Relaxed structures: CsLaZnTe3

The amount of Al in CsLaZnTe3 was varied, by putting it in place of one Zn atom in cells of 36 and 24 atoms. In each cell the atoms and the lattice relaxed.

CsLaZnTe3 (Cmcm), relaxed in PBE (VASP):
{"group": "Cmcm", "cell": {"a": 4.6, "b": 17.268, "c": 12.239}, "sites": [["Cs", "4c", 0, 0.2538, 0.75], ["La", "4a", 0, 0, 0], ["Te", "4c", 0, 0.06, 0.25], ["Te", "8f", 0, 0.3785, 0.0689], ["Zn", "4c", 0, 0.4646, 0.25]]}

Al substituting for Zn in CsLaZnTe3 (Cmcm), 16.7% Al, relaxed in PBE (VASP):
{"group": "Amm2", "cell": {"a": 12.256, "b": 13.953, "c": 17.218}, "sites": [["Al", "2a", 0, 0, 0.8593], ["Cs", "2a", 0, 0, 0.5861], ["Cs", "2b", 0.5, 0, 0.0813], ["Cs", "4d", 0, 0.1682, 0.0877], ["Cs", "4e", 0.5, 0.1658, 0.5804], ["La", "4c", 0.2482, 0, 0.3351], ["La", "8f", 0.2526, 0.1701, 0.8328], ["Te", "2a", 0, 0, 0.2733], ["Te", "2b", 0.5, 0, 0.3935], ["Te", "4c", 0.1746, 0, 0.9517], ["Te", "4c", 0.3188, 0, 0.7137], ["Te", "4d", 0, 0.1671, 0.775], ["Te", "4e", 0.5, 0.1669, 0.8945], ["Te", "8f", 0.1807, 0.167, 0.4553], ["Te", "8f", 0.3194, 0.1654, 0.2122], ["Zn", "2b", 0.5, 0, 0.7995], ["Zn", "4d", 0, 0.1635, 0.3658], ["Zn", "4e", 0.5, 0.165, 0.2991]]}

Al substituting for Zn in CsLaZnTe3 (Cmcm), 25% Al, relaxed in PBE (VASP):
24
Lattice="-2.3379 8.5818 0 9.3496 -0.0005 0 -4.6748 0.0003 -12.2566" pbc="T T T"
Te 2.337 2.09 -11.419
Te -2.337 2.034 -11.332
Al -2.336 0.453 -9.192
Zn 2.331 0.58 -9.192
Cs 0.026 4.36 -9.192
Cs 4.648 4.359 -9.192
Te -2.345 7.579 -9.192
Te 2.343 7.586 -9.192
Te -2.337 2.034 -7.053
Te 2.337 2.09 -6.966
La -2.298 8.571 -6.081
La 2.296 8.568 -6.08
Te -0.005 6.48 -5.267
Te 4.678 6.524 -5.274
Te 0.001 1.051 -3.063
Te 4.676 1.051 -3.065
Cs 2.339 4.247 -3.113
Zn 0.001 8.049 -3.066
Zn 4.675 8.048 -3.062
Cs 7.014 4.247 -3.015
Te 0.003 6.524 -0.854
Te 4.67 6.48 -0.861
La 2.377 8.571 -0.047
La 6.971 8.568 -0.048
